Computed properties of Ba2SH2 (I4/mmm)

The starting structure is a calculated one from the Alexandria database (agm002924130).

Structure relaxed by HSE06 in the program VASP. Also run on that structure: RPA@r2SCAN (VASP). Relaxed separately: r2SCAN (VASP) and the machine-learned potential PET-MAD-S 1.6.

Computing times, on virtual CPUs of a shared Intel Xeon server
Method | k-points | One run
HSE06 (VASP) | 4×4×4 | 6.3 min on 2 CPUs
r2SCAN (VASP) | 7×7×7 | 2.9 min on 1 CPU
SCAN (VASP) | 7×7×7 | 3.4 min on 1 CPU
DD-RSH-CAM (VASP) | 4×4×4 | 7 min on 2 CPUs
RPA@r2SCAN (VASP) | n/a | 41 min on 8 CPUs
PET-MAD-S 1.6 | n/a | under 1 s on 1 CPU
One run is the wall time to compute the 5-atom cell from scratch, at fixed geometry with those k-points, plus any analysis of its bands, orbitals and charges, which differs between methods. One run of DD-RSH-CAM (VASP) leaves out the run for its permittivity. Semilocal runs correct the energies, forces and stresses of HSE06 (VASP) for a coarse k-mesh, and a single run's time leaves them out. The RPA's time for a cell covers about twenty starts of its program, on the primitive cell and several k-meshes, which count as one run.

The formation energy's elemental references include the S8 molecule. The RPA's numerical error is about 5 meV per atom in a crystal with a clear gap and 15 in one without, or at times three times that, so it doesn't resolve smaller differences. The HSE06 k-mesh is coarse, which can put its gap about 0.05 eV off.

{"space_group": "I4/mmm (No. 139)", "abc_angstrom": [4.069, 4.069, 13.731], "angles": [90, 90, 90], "sites": [["H", "4d", 0, 0.5, 0.25], ["S", "2a", 0, 0, 0], ["Ba", "4e", 0, 0, 0.3695]]}

Ba has 4 H at 2.61 and 4 S at 3.39 Å.

Property | Method and value
Band gap (eV) | HSE06 gives 3.34, r2SCAN gives 2.76
Formation energy (eV/atom) | HSE06 gives −1.194, r2SCAN gives −1.289, RPA@r2SCAN gives −1.304, PET-MAD-S 1.6 gives −1.305
Volume per atom (Å³) | HSE06 gives 22.74, r2SCAN gives 22.85, PET-MAD-S 1.6 gives 22.78
Bulk modulus (GPa) | PET-MAD-S 1.6 gives 40
Harmonic-mean electron mass (m_e) | r2SCAN gives 0.543
Shear modulus (GPa) | PET-MAD-S 1.6 gives 21
Debye temperature from elasticity (K) | PET-MAD-S 1.6 gives 252

In HSE06 the gap is nearly direct; the conduction edge is mainly Ba d. LDA in the program VASP disagrees on the volume per atom, giving 21.09 Å³.

At 0 K, HSE06 finds no imaginary vibration at the zone centre.